Relaxed structures: MgGeO3

In MgGeO3, one Mg atom in 6 was replaced by P, Zr or Hf. All runs used one cell of 30 atoms, in which the atoms and the lattice relaxed.

P substituting for Mg in MgGeO3 (Cmcm), 1 in 6, spin-polarized, relaxed in r2SCAN (VASP):
30
Lattice="4.2465 4.8162 -0.3139 -4.3178 4.8798 -0.3557 0.0371 -0.5026 7.625" pbc="T T T"
O -2.744 5.974 -0.002
Ge 1.208 4.752 0.087
O -0.246 5.879 0.171
O -1.012 1.212 0.53
Mg -1.427 7.437 0.656
O 0.038 8.535 1.494
O 1.337 3.734 1.63
O -1.632 3.683 1.891
P 1.295 7.593 1.851
Mg -0.093 2.174 2.134
O 2.894 5.697 2.989
O -0.071 5.803 3.039
O -2.988 5.777 3.1
Ge -1.425 4.702 3.467
Ge 4.138 4.576 3.646
Ge 1.398 4.691 3.555
O -3.007 3.291 3.816
O 0.01 3.414 3.872
O 2.745 3.38 4.071
Mg 0.019 6.885 4.919
Mg 1.252 2.215 5.128
O -1.492 5.44 5.182
O 1.368 5.479 5.2
O 0.05 0.473 5.693
Mg -1.483 1.633 6.442
O -0.986 7.851 6.487
O -0.035 3.161 6.638
O -2.688 3.256 6.558
Ge -1.369 4.504 6.723
Ge -4.14 4.465 6.985

P substituting for Mg in MgGeO3 (Cmcm), 1 in 6, spin-polarized, relaxed in PBEsol (VASP):
30
Lattice="4.2636 4.8269 -0.2847 -4.3057 4.8641 -0.3319 0.041 -0.4643 7.5686" pbc="T T T"
Ge 1.281 4.772 0.054
O -2.751 5.961 0.063
O -0.212 5.89 0.188
O -1.065 1.193 0.53
Mg -1.402 7.414 0.747
O 0.08 8.569 1.499
O 1.375 3.77 1.645
O -1.602 3.693 1.872
P 1.336 7.593 1.865
Mg -0.061 2.202 2.102
O -0.053 5.841 3.033
O 2.916 5.752 3.004
O -2.964 5.8 3.09
Ge -1.403 4.713 3.46
Ge 1.419 4.707 3.531
Ge 4.167 4.614 3.638
O -2.981 3.294 3.808
O 0.028 3.43 3.861
O 2.778 3.397 4.048
Mg 0.021 6.901 4.924
Mg 1.271 2.231 5.127
O -1.49 5.464 5.18
O 1.377 5.477 5.209
O 0.059 0.496 5.661
Mg -1.473 1.666 6.36
O -2.698 3.27 6.55
O -1.013 7.884 6.493
O -0.041 3.174 6.612
Ge -1.356 4.522 6.73
Ge -4.136 4.465 6.985

Hf substituting for Mg in MgGeO3 (Cmcm), 1 in 6, relaxed in r2SCAN (VASP):
30
Lattice="5.1846 5.3852 0.0184 -4.0842 4.375 0.1618 -0.1169 0.1336 7.0315" pbc="T T T"
O 3.681 6.468 0.419
O 1.067 6.469 0.531
O -2.722 5.646 0.564
O -1.106 3.667 1.687
O 2.232 4.229 1.772
Hf 2.614 7.512 1.801
Mg 0.744 2.898 1.916
O 1.121 8.971 1.877
Mg -0.209 7.448 1.993
O 1.216 6.528 3.013
O 1.001 1.341 3.082
O 3.593 6.388 3.209
Ge -1.371 4.981 3.473
Ge 2.102 5.063 3.631
Ge 0.998 9.761 3.751
O -2.5 3.447 3.962
O 0.976 3.739 3.962
O -0.277 8.445 4.116
O -0.234 0.906 5.314
Mg 3.2 7.366 5.268
O 1.895 5.904 5.352
Mg 1.093 2.454 5.462
O -1.262 5.742 5.608
Mg 0.184 7.107 5.636
O -2.745 3.397 6.682
O 3.531 4.201 6.69
O 0.421 3.966 6.79
Ge 4.973 5.534 7.047
Ge -1.403 4.646 7.061
Ge 1.931 5.131 7.074

Hf substituting for Mg in MgGeO3 (Cmcm), 1 in 6, relaxed in PBEsol (VASP):
30
Lattice="5.1687 5.3783 0.0109 -4.0938 4.3905 0.1436 -0.107 0.1145 7.0263" pbc="T T T"
O 3.656 6.459 0.418
O -2.729 5.668 0.546
O 1.051 6.484 0.527
O -1.11 3.676 1.681
O 2.214 4.222 1.77
Hf 2.594 7.521 1.797
Mg 0.734 2.862 1.873
O 1.101 8.979 1.857
Mg -0.237 7.448 1.963
O 1.192 6.542 3.022
O 1.03 1.349 3.111
O 3.585 6.398 3.198
Ge -1.332 4.961 3.464
Ge 2.076 5.053 3.612
Ge 0.982 9.766 3.715
O -2.509 3.431 3.93
O 0.901 3.759 3.941
O 3.776 4.056 3.936
Mg 3.195 7.353 5.242
O -0.23 0.888 5.314
O 1.885 5.888 5.342
Mg 1.105 2.429 5.409
O -1.255 5.724 5.573
Mg 0.19 7.101 5.594
O -2.736 3.379 6.67
O 3.532 4.167 6.686
O 0.425 3.938 6.778
Ge -1.397 4.639 7.043
Ge 4.965 5.503 7.036
Ge 1.933 5.12 7.067
